Relaxed structures: TiNbC

The Nb and Ti atoms of TiNbC were arranged in different patterns on the sites that they share. All patterns used one cell of 12 atoms with 8 of these sites, and the atoms and the lattice relaxed.

TiNbC (P-3m1), P-3m1 order with 12% unlike pairs, relaxed in r2SCAN (our DFT code):
{"group": "P-3m1", "cell": {"a": 3.099, "c": 19.787}, "sites": [["C", "1a", 0, 0, 0], ["C", "1b", 0, 0, 0.5], ["C", "2c", 0, 0, 0.2538], ["Nb", "2d", "1/3", "2/3", 0.0636], ["Nb", "2d", "1/3", "2/3", 0.8099], ["Ti", "2d", "1/3", "2/3", 0.3122], ["Ti", "2d", "1/3", "2/3", 0.5583]]}

TiNbC (P-3m1), P-3m1 order with 12% unlike pairs, relaxed in PBEsol (our DFT code):
{"group": "P-3m1", "cell": {"a": 3.073, "c": 19.646}, "sites": [["C", "1a", 0, 0, 0], ["C", "1b", 0, 0, 0.5], ["C", "2c", 0, 0, 0.2542], ["Nb", "2d", "1/3", "2/3", 0.0634], ["Nb", "2d", "1/3", "2/3", 0.8096], ["Ti", "2d", "1/3", "2/3", 0.3126], ["Ti", "2d", "1/3", "2/3", 0.5584]]}

TiNbC (P-3m1), P-3m1 order with 12% unlike pairs, relaxed in SOGGA11 (VASP):
{"group": "P-3m1", "cell": {"a": 3.118, "c": 19.934}, "sites": [["C", "1a", 0, 0, 0], ["C", "1b", 0, 0, 0.5], ["C", "2c", 0, 0, 0.2503], ["Nb", "2d", "1/3", "2/3", 0.0621], ["Nb", "2d", "1/3", "2/3", 0.8109], ["Ti", "2d", "1/3", "2/3", 0.31], ["Ti", "2d", "1/3", "2/3", 0.5584]]}

TiNbC (P3m1), P3m1 order with 50% unlike pairs, relaxed in r2SCAN (our DFT code):
{"group": "P3m1", "cell": {"a": 3.083, "c": 4.933}, "sites": [["C", "1a", 0, 0, 0.0224], ["Nb", "1b", "1/3", "2/3", 0.7647], ["Ti", "1c", "2/3", "1/3", 0.2614]]}

TiNbC (P3m1), P3m1 order with 50% unlike pairs, relaxed in PBEsol (our DFT code):
{"group": "P3m1", "cell": {"a": 3.057, "c": 4.896}, "sites": [["C", "1a", 0, 0, 0.0228], ["Nb", "1c", "2/3", "1/3", 0.7648], ["Ti", "1b", "1/3", "2/3", 0.261]]}

TiNbC (P3m1), P3m1 order with 50% unlike pairs, relaxed in SOGGA11 (VASP):
{"group": "P3m1", "cell": {"a": 3.105, "c": 4.974}, "sites": [["C", "1a", 0, 0, 0.017], ["Nb", "1b", "1/3", "2/3", 0.7709], ["Ti", "1c", "2/3", "1/3", 0.2607]]}

TiNbC (P-3m1), P-3m1 order with 25% unlike pairs, relaxed in r2SCAN (our DFT code):
{"group": "P-3m1", "cell": {"a": 3.089, "c": 9.875}, "sites": [["C", "1a", 0, 0, 0], ["C", "1b", 0, 0, 0.5], ["Nb", "2d", "1/3", "2/3", 0.8722], ["Ti", "2d", "1/3", "2/3", 0.3802]]}

TiNbC (P-3m1), P-3m1 order with 25% unlike pairs, relaxed in PBEsol (our DFT code):
{"group": "P-3m1", "cell": {"a": 3.065, "c": 9.794}, "sites": [["C", "1a", 0, 0, 0], ["C", "1b", 0, 0, 0.5], ["Nb", "2d", "1/3", "2/3", 0.6275], ["Ti", "2d", "1/3", "2/3", 0.1196]]}

TiNbC (P-3m1), P-3m1 order with 25% unlike pairs, relaxed in SOGGA11 (VASP):
{"group": "P-3m1", "cell": {"a": 3.109, "c": 9.957}, "sites": [["C", "1a", 0, 0, 0], ["C", "1b", 0, 0, 0.5], ["Nb", "2d", "1/3", "2/3", 0.6242], ["Ti", "2d", "1/3", "2/3", 0.1194]]}

TiNbC (P3m1), P3m1 order with 25% unlike pairs, relaxed in r2SCAN (our DFT code):
{"group": "P3m1", "cell": {"a": 3.09, "c": 19.774}, "sites": [["C", "1a", 0, 0, 0.2471], ["C", "1a", 0, 0, 0.4968], ["C", "1a", 0, 0, 0.7475], ["C", "1a", 0, 0, 0.9928], ["Nb", "1b", "1/3", "2/3", 0.0565], ["Nb", "1b", "1/3", "2/3", 0.3111], ["Nb", "1c", "2/3", "1/3", 0.1836], ["Nb", "1c", "2/3", "1/3", 0.6828], ["Ti", "1b", "1/3", "2/3", 0.5568], ["Ti", "1b", "1/3", "2/3", 0.8059], ["Ti", "1c", "2/3", "1/3", 0.437], ["Ti", "1c", "2/3", "1/3", 0.9337]]}

TiNbC (P3m1), P3m1 order with 25% unlike pairs, relaxed in PBEsol (our DFT code):
{"group": "P3m1", "cell": {"a": 3.065, "c": 19.62}, "sites": [["C", "1a", 0, 0, 0.2473], ["C", "1a", 0, 0, 0.4969], ["C", "1a", 0, 0, 0.7475], ["C", "1a", 0, 0, 0.9924], ["Nb", "1b", "1/3", "2/3", 0.0562], ["Nb", "1b", "1/3", "2/3", 0.3111], ["Nb", "1c", "2/3", "1/3", 0.1837], ["Nb", "1c", "2/3", "1/3", 0.6831], ["Ti", "1b", "1/3", "2/3", 0.5567], ["Ti", "1b", "1/3", "2/3", 0.8062], ["Ti", "1c", "2/3", "1/3", 0.4371], ["Ti", "1c", "2/3", "1/3", 0.9333]]}

TiNbC (P3m1), P3m1 order with 25% unlike pairs, relaxed in SOGGA11 (VASP):
{"group": "P3m1", "cell": {"a": 3.11, "c": 19.929}, "sites": [["C", "1a", 0, 0, 0.2465], ["C", "1a", 0, 0, 0.4961], ["C", "1a", 0, 0, 0.7458], ["C", "1a", 0, 0, 0.9957], ["Nb", "1b", "1/3", "2/3", 0.0568], ["Nb", "1b", "1/3", "2/3", 0.3087], ["Nb", "1c", "2/3", "1/3", 0.1844], ["Nb", "1c", "2/3", "1/3", 0.6843], ["Ti", "1b", "1/3", "2/3", 0.5558], ["Ti", "1b", "1/3", "2/3", 0.8058], ["Ti", "1c", "2/3", "1/3", 0.4363], ["Ti", "1c", "2/3", "1/3", 0.9353]]}
